Ir8Ge (I4/mmm)

Ir8Ge was modelled from Ni8Ge (I4/mmm) by replacing Ni by Ir.

How was it computed?
VASP relaxed the cell in r2SCAN, with PBE PAW potentials (Ge_d, Ir), a 500 eV cutoff, Gaussian smearing of 0.1 eV. A copy was also relaxed with the machine-learned potential SevenNet-l3i5.

Computing times, on virtual CPUs of a shared AMD EPYC server
Method | k-points | One run
r2SCAN (VASP) | 10×10×10 | not given
r2SCAN (GPAW) | 10×10×10 | 11 min on 8 CPUs
MS1 (VASP) | 10×10×10 | not given
SevenNet-l3i5 | n/a | under 1 s on 1 CPU
One run is the wall time to compute the 9-atom cell from scratch, at fixed geometry with those k-points, plus any analysis of its bands, orbitals and charges, which differs between methods.

The density of states is a broadened average over interpolated bands, and can be 20% or more from the value at the Fermi level itself.

Where are the atoms?
The crystal is tetragonal (I4/mmm). Its primitive cell in extended XYZ format, in Å:
9
Lattice="-4.0781 4.0781 1.9446 4.0781 -4.0781 1.9446 4.0781 4.0781 -1.9446" pbc="T T T"
Ir 2.689 2.689 0
Ir 1.389 1.389 1.945
Ir 1.389 -1.389 1.945
Ir -1.389 1.389 1.945
Ir 2.698 0 0
Ir 5.459 0 0
Ir 0 2.698 0
Ir 0 5.459 0
Ge 0 0 0

What does the calculation predict?
Property | Method and value
Formation energy (eV/atom) | r2SCAN gives 0.101, SevenNet-l3i5 gives −0.024
Volume per atom (Å³) | r2SCAN gives 14.37, SevenNet-l3i5 gives 14.58
Bulk modulus (GPa) | SevenNet-l3i5 gives 343
Density of states at E_F (states/eV per atom) | r2SCAN gives 1.17

It has no band gap in r2SCAN, and the states at the Fermi level are mainly Ir d.

What is known of its stability?
At 0 K, SevenNet-l3i5 finds no imaginary vibration in a supercell of 72 atoms. In r2SCAN it is unstable against its elements.